Relaxed structures: TiWRu6Al4

In TiWRu6Al4, a fraction x of the Ru atoms was replaced by Co. Every composition used one cell of 12 atoms with 6 of these sites, and the atoms and the lattice relaxed.

TiWRu6Al4 (Pmmm), relaxed in r2SCAN (VASP):
{"group": "Pmmm", "cell": {"a": 3.044, "b": 4.276, "c": 12.716}, "sites": [["Al", "2q", 0, 0, 0.169], ["Al", "2r", 0, 0.5, 0.3364], ["Ru", "1b", 0.5, 0, 0], ["Ru", "1h", 0.5, 0.5, 0.5], ["Ru", "2s", 0.5, 0, 0.33], ["Ru", "2t", 0.5, 0.5, 0.1647], ["Ti", "1c", 0, 0, 0.5], ["W", "1e", 0, 0.5, 0]]}

TiWRu6Al4 (Pmmm), relaxed in PBEsol (VASP):
{"group": "Pmmm", "cell": {"a": 3.031, "b": 4.256, "c": 12.677}, "sites": [["Al", "2q", 0, 0, 0.1687], ["Al", "2r", 0, 0.5, 0.3366], ["Ru", "1b", 0.5, 0, 0], ["Ru", "1h", 0.5, 0.5, 0.5], ["Ru", "2s", 0.5, 0, 0.3304], ["Ru", "2t", 0.5, 0.5, 0.1653], ["Ti", "1c", 0, 0, 0.5], ["W", "1e", 0, 0.5, 0]]}

TiWCoRu5Al4 (Pmm2), spin-polarized, relaxed in PBEsol (VASP):
{"group": "Pmm2", "cell": {"a": 3.017, "b": 4.226, "c": 12.584}, "sites": [["Al", "1a", 0, 0, 0.1751], ["Al", "1a", 0, 0, 0.8305], ["Al", "1b", 0, 0.5, 0.335], ["Al", "1b", 0, 0.5, 0.6613], ["Co", "1c", 0.5, 0, 0.3332], ["Ru", "1c", 0.5, 0, 0.0032], ["Ru", "1c", 0.5, 0, 0.6659], ["Ru", "1d", 0.5, 0.5, 0.1699], ["Ru", "1d", 0.5, 0.5, 0.4948], ["Ru", "1d", 0.5, 0.5, 0.8335], ["Ti", "1a", 0, 0, 0.4976], ["W", "1b", 0, 0.5, 0.9999]]}

TiWCo4Ru2Al4 (Pmm2), spin-polarized, relaxed in PBEsol (VASP):
{"group": "Pmm2", "cell": {"a": 2.96, "b": 4.133, "c": 12.264}, "sites": [["Al", "1a", 0, 0, 0.1648], ["Al", "1a", 0, 0, 0.8309], ["Al", "1b", 0, 0.5, 0.3369], ["Al", "1b", 0, 0.5, 0.6608], ["Co", "1c", 0.5, 0, 0.0004], ["Co", "1c", 0.5, 0, 0.6629], ["Co", "1d", 0.5, 0.5, 0.167], ["Co", "1d", 0.5, 0.5, 0.5024], ["Ru", "1c", 0.5, 0, 0.3341], ["Ru", "1d", 0.5, 0.5, 0.8316], ["Ti", "1a", 0, 0, 0.503], ["W", "1b", 0, 0.5, 0.0053]]}

TiWCo6Al4 (Pmmm), spin-polarized, relaxed in PBEsol (VASP):
{"group": "Pmmm", "cell": {"a": 2.84, "b": 4.11, "c": 12.237}, "sites": [["Al", "2q", 0, 0, 0.1699], ["Al", "2r", 0, 0.5, 0.3351], ["Co", "1b", 0.5, 0, 0], ["Co", "1h", 0.5, 0.5, 0.5], ["Co", "2s", 0.5, 0, 0.3365], ["Co", "2t", 0.5, 0.5, 0.1684], ["Ti", "1c", 0, 0, 0.5], ["W", "1e", 0, 0.5, 0]]}
